Crystal record: TaW5 (Cmmm)

TaW5 was derived from TiW5 (Cmmm; itself made from W by substitution) by replacing Ti by Ta.

We optimised the atoms and lattice with plane-wave PBE in GPAW, keeping the symmetry. For comparison we relaxed it with the machine-learned potential SevenNet-l3i5.

Computing times, on virtual CPUs of a shared server
Method | k-points | One run
PBE (GPAW) | 11×8×11 | 4.9 min on 8 CPUs
SCAN (VASP) | 11×8×11 | not given
SevenNet-l3i5 | n/a | under 1 s on 1 CPU
One run is the wall time to compute the 6-atom cell from scratch, at fixed geometry with those k-points, plus any analysis of its bands, orbitals and charges, which differs between methods.

The density of states is a broadened average over interpolated bands, and can be 20% or more from the value at the Fermi level itself.

{"space_group": "Cmmm (No. 65)", "abc_angstrom": [3.202, 13.586, 4.527], "angles": [90, 90, 90], "sites": [["Ta", "2c", 0, 0.5, 0.5], ["W", "2a", 0, 0, 0], ["W", "4i", 0, 0.3333, 0], ["W", "4j", 0, 0.169, 0.5]]}

At 0 K, SevenNet-l3i5 finds no imaginary vibration in a supercell of 24 atoms.

Property | PBE | SevenNet-l3i5
Formation energy (eV/atom) | −0.065 | −0.080
Volume per atom (Å³) | 16.41 | 16.39
Bulk modulus (GPa) | n/a | 306
Density of states at E_F (states/eV per atom) | 0.39 | n/a

It has no band gap in PBE, and the states at the Fermi level are mainly W d.